Orthorhombic La2PdSi6 from first principles

La2PdSi6 was derived from La2PtSi6 (Amm2; itself made from Tb2PtGe6 by substitution) by replacing Pt by Pd.

Method
We optimised the atoms and lattice with plane-wave PBEsol in VASP, keeping the symmetry. For comparison we relaxed it with the machine-learned potential PET-OMat-S.

Computing times, on virtual CPUs of a shared server
Method | k-points | One run
PBEsol (VASP) | 8×7×8 | 2.5 min on 4 CPUs
r2SCAN (VASP) | 8×7×8 | 5.1 min on 4 CPUs
PET-OMat-S | n/a | under 1 s on 1 CPU
One run is the wall time to compute the 9-atom cell from scratch, at fixed geometry with those k-points, plus any analysis of its bands, orbitals and charges, which differs between methods.

A machine-learned potential finds that this structure, once disturbed, distorts and gains at least 29 meV per atom. The density of states is a broadened average over interpolated bands, and can be 20% or more from the value at the Fermi level itself. The k-mesh alone can make changes of about 3% in the density of states, so its trend here is hardly resolved.

Structure
The crystal is orthorhombic (Amm2). Its primitive cell in JSON:
{"lattice_angstrom": [[-3.9584, 0.0, 0.0], [0.0, -4.0663, 0.0], [1.9792, 0.0, 11.0994]], "species": ["Si", "Si", "Si", "Si", "Si", "Si", "La", "La", "Pd"], "fractional": [[0.495, 0.5, 0.99], [0.3891, 0.5, 0.7783], [0.9933, 0.0, 0.9866], [0.8873, 0.0, 0.7747], [0.666, 0.0, 0.332], [0.2261, 0.0, 0.4523], [0.7817, 0.5, 0.5634], [0.1138, 0.5, 0.2276], [0.5546, 0.0, 0.1091]]}

Properties
Property | PBEsol | PET-OMat-S
Formation energy (eV/atom) | −0.536 | −0.472
Volume per atom (Å³) | 19.85 | 20.51
Density of states at E_F (states/eV per atom) | 0.36 | n/a

It has no band gap in PBEsol, and the states at the Fermi level are mainly Si p and La d.

Stability
At 0 K, PET-OMat-S finds it unstable, with imaginary vibration at the zone centre (down to 185i cm⁻¹).